Relaxed structures: WAl5

The amount of Re in WAl5 was varied, by putting it in place of one Al atom (site 2 of 3) in cells of 48 and 12 atoms. In each cell the atoms and the lattice relaxed.

WAl5 (P6322), relaxed in WC (Quantum ESPRESSO):
{"group": "P6_322", "cell": {"a": 4.89, "c": 8.861}, "sites": [["Al", "2b", 0, 0, 0.25], ["Al", "2d", "1/3", "2/3", 0.75], ["Al", "6g", 0, 0.3385, 0.5], ["W", "2c", "1/3", "2/3", 0.25]]}

WAl5 (P6322), relaxed in SCAN (VASP):
{"group": "P6_322", "cell": {"a": 4.85, "c": 8.822}, "sites": [["Al", "2b", 0, 0, 0.25], ["Al", "2d", "1/3", "2/3", 0.75], ["Al", "6g", 0, 0.3372, 0.5], ["W", "2c", "1/3", "2/3", 0.25]]}

WAl5 (P6322), relaxed in SCAN+rVV10 (VASP):
{"group": "P6_322", "cell": {"a": 4.848, "c": 8.819}, "sites": [["Al", "2b", 0, 0, 0.25], ["Al", "2d", "1/3", "2/3", 0.75], ["Al", "6g", 0, 0.337, 0.5], ["W", "2c", "1/3", "2/3", 0.25]]}

Re substituting for Al (site 2 of 3) in WAl5 (P6322), 2.5% Re, relaxed in r2SCAN (our DFT code):
{"group": "P312", "cell": {"a": 9.709, "c": 8.87}, "sites": [["Al", "1c", "1/3", "2/3", 0], ["Al", "1d", "1/3", "2/3", 0.5], ["Al", "1e", "2/3", "1/3", 0], ["Al", "3j", 0.1656, 0.3313, 0], ["Al", "3j", 0.3315, 0.1657, 0], ["Al", "3k", 0.3332, 0.1666, 0.5], ["Al", "3k", 0.5001, 0.0001, 0.5], ["Al", "6l", 0.0023, 0.3375, 0.752], ["Al", "6l", 0.1614, 0.0005, 0.2526], ["Al", "6l", 0.1641, 0.4957, 0.2499], ["Al", "6l", 0.4994, 0.1663, 0.2499], ["Re", "1b", 0, 0, 0.5], ["W", "1a", 0, 0, 0], ["W", "1f", "2/3", "1/3", 0.5], ["W", "3j", 0.0007, 0.5003, 0], ["W", "3k", 0.1646, 0.3291, 0.5]]}

Re substituting for Al (site 2 of 3) in WAl5 (P6322), 2.5% Re, relaxed in PBEsol (our DFT code):
{"group": "P312", "cell": {"a": 9.719, "c": 8.867}, "sites": [["Al", "1a", 0, 0, 0], ["Al", "1b", 0, 0, 0.5], ["Al", "1d", "1/3", "2/3", 0.5], ["Al", "3j", 0.1668, 0.3336, 0], ["Al", "3j", 0.5005, 0.001, 0], ["Al", "3k", 0.3355, 0.1678, 0.5], ["Al", "3k", 0.501, 0.0019, 0.5], ["Al", "6l", 0.002, 0.3306, 0.252], ["Al", "6l", 0.1663, 0.4996, 0.7501], ["Al", "6l", 0.1715, 0.0018, 0.75], ["Al", "6l", 0.5059, 0.1726, 0.7527], ["Re", "1e", "2/3", "1/3", 0], ["W", "1c", "1/3", "2/3", 0], ["W", "1f", "2/3", "1/3", 0.5], ["W", "3j", 0.338, 0.169, 0], ["W", "3k", 0.1664, 0.3327, 0.5]]}

Re substituting for Al (site 2 of 3) in WAl5 (P6322), 2.5% Re, relaxed in SCAN+rVV10 (VASP):
{"group": "P312", "cell": {"a": 9.667, "c": 8.85}, "sites": [["Al", "1b", 0, 0, 0.5], ["Al", "1e", "2/3", "1/3", 0], ["Al", "1f", "2/3", "1/3", 0.5], ["Al", "3j", 0.1671, 0.3341, 0], ["Al", "3j", 0.3332, 0.1666, 0], ["Al", "3k", 0.0019, 0.5009, 0.5], ["Al", "3k", 0.1678, 0.3355, 0.5], ["Al", "6l", 0.0007, 0.1675, 0.75], ["Al", "6l", 0.1724, 0.5051, 0.753], ["Al", "6l", 0.3354, 0.0039, 0.2521], ["Al", "6l", 0.4976, 0.1626, 0.7502], ["Re", "1c", "1/3", "2/3", 0], ["W", "1a", 0, 0, 0], ["W", "1d", "1/3", "2/3", 0.5], ["W", "3j", 0.0047, 0.5023, 0], ["W", "3k", 0.334, 0.167, 0.5]]}

Re substituting for Al (site 2 of 3) in WAl5 (P6322), 2.5% Re, relaxed in HSE06 (our DFT code):
{"group": "P312", "cell": {"a": 9.726, "c": 8.869}, "sites": [["Al", "1b", 0, 0, 0.5], ["Al", "1e", "2/3", "1/3", 0], ["Al", "1f", "2/3", "1/3", 0.5], ["Al", "3j", 0.1671, 0.3342, 0], ["Al", "3j", 0.3329, 0.1664, 0], ["Al", "3k", 0.0024, 0.5012, 0.5], ["Al", "3k", 0.1678, 0.3356, 0.5], ["Al", "6l", 0.0002, 0.1671, 0.75], ["Al", "6l", 0.1731, 0.5064, 0.7535], ["Al", "6l", 0.3361, 0.005, 0.2521], ["Al", "6l", 0.4968, 0.1618, 0.75], ["Re", "1c", "1/3", "2/3", 0], ["W", "1a", 0, 0, 0], ["W", "1d", "1/3", "2/3", 0.5], ["W", "3j", 0.0038, 0.5019, 0], ["W", "3k", 0.334, 0.167, 0.5]]}

Re substituting for Al (site 2 of 3) in WAl5 (P6322), 10% Re, relaxed in r2SCAN (our DFT code):
12
Lattice="4.8092 0 0 -2.4046 4.1649 0 0 0 8.9799" pbc="T T T"
Al 0 0 2.245
Al 2.405 1.388 2.245
W 0 2.777 2.245
Al -0.765 1.425 4.495
Al 1.553 2.79 4.495
Al -0.788 4.115 4.495
Al 0 0 6.735
W 2.405 1.388 6.735
Re 0 2.777 6.735
Al 0.765 1.425 8.975
Al -1.553 2.79 8.975
Al 0.788 4.115 8.975

Re substituting for Al (site 2 of 3) in WAl5 (P6322), 10% Re, relaxed in PBEsol (our DFT code):
12
Lattice="4.8082 0 0 -2.4041 4.164 0 0 0 8.9802" pbc="T T T"
Al 0 0 2.245
Al 2.404 1.388 2.245
W 0 2.776 2.245
Al -0.766 1.429 4.497
Al 1.55 2.786 4.497
Al -0.783 4.113 4.497
Al 0 0 6.735
W 2.404 1.388 6.735
Re 0 2.776 6.735
Al 0.766 1.429 8.973
Al -1.55 2.786 8.973
Al 0.783 4.113 8.973

Re substituting for Al (site 2 of 3) in WAl5 (P6322), 10% Re, relaxed in WC (Quantum ESPRESSO):
12
Lattice="4.823 0 0 -2.4115 4.1768 0 0 0 9.0094" pbc="T T T"
Al 0 0 2.252
Al 2.412 1.392 2.252
W 0 2.785 2.252
Al -0.769 1.434 4.513
Al 1.554 2.794 4.513
Al -0.785 4.126 4.513
Al 0 0 6.757
W 2.412 1.392 6.757
Re 0 2.785 6.757
Al 0.769 1.434 9.002
Al -1.554 2.794 9.002
Al 0.785 4.126 9.002

Re substituting for Al (site 2 of 3) in WAl5 (P6322), 10% Re, relaxed in SCAN (VASP):
12
Lattice="4.7837 0 0 -2.3919 4.1428 0 0 0 8.9538" pbc="T T T"
Al 0 0 2.238
Al 2.392 1.381 2.238
W 0 2.762 2.238
Al -0.761 1.416 4.486
Al 1.547 2.776 4.486
Al -0.785 4.094 4.486
Al 0 0 6.715
W 2.392 1.381 6.715
Re 0 2.762 6.715
Al 0.761 1.416 8.945
Al -1.547 2.776 8.945
Al 0.785 4.094 8.945

Re substituting for Al (site 2 of 3) in WAl5 (P6322), 10% Re, relaxed in SCAN+rVV10 (VASP):
12
Lattice="4.783 0 0 -2.3915 4.1422 0 0 0 8.9511" pbc="T T T"
Al 0 0 2.238
Al 2.392 1.381 2.238
W 0 2.761 2.238
Al -0.761 1.415 4.485
Al 1.547 2.776 4.485
Al -0.786 4.094 4.485
Al 0 0 6.713
W 2.392 1.381 6.713
Re 0 2.761 6.713
Al 0.761 1.415 8.942
Al -1.547 2.776 8.942
Al 0.786 4.094 8.942

Re substituting for Al (site 2 of 3) in WAl5 (P6322), 10% Re, relaxed in HSE12s (our DFT code):
12
Lattice="4.7993 0 0 -2.3997 4.1563 0 0 0 8.9829" pbc="T T T"
Al 0 0 2.246
Al 2.4 1.385 2.246
W 0 2.771 2.246
Al -0.758 1.428 4.499
Al 1.542 2.786 4.499
Al -0.784 4.099 4.499
Al 0 0 6.737
W 2.4 1.385 6.737
Re 0 2.771 6.737
Al 0.758 1.428 8.975
Al -1.542 2.786 8.975
Al 0.784 4.099 8.975

Re substituting for Al (site 2 of 3) in WAl5 (P6322), 10% Re, relaxed in HSE06 (our DFT code):
12
Lattice="4.8066 0 0 -2.4033 4.1626 0 0 0 8.9979" pbc="T T T"
Al 0 0 2.249
Al 2.403 1.388 2.249
W 0 2.775 2.249
Al -0.759 1.43 4.506
Al 1.544 2.79 4.506
Al -0.785 4.105 4.506
Al 0 0 6.748
W 2.403 1.388 6.748
Re 0 2.775 6.748
Al 0.759 1.43 8.991
Al -1.544 2.79 8.991
Al 0.785 4.105 8.991
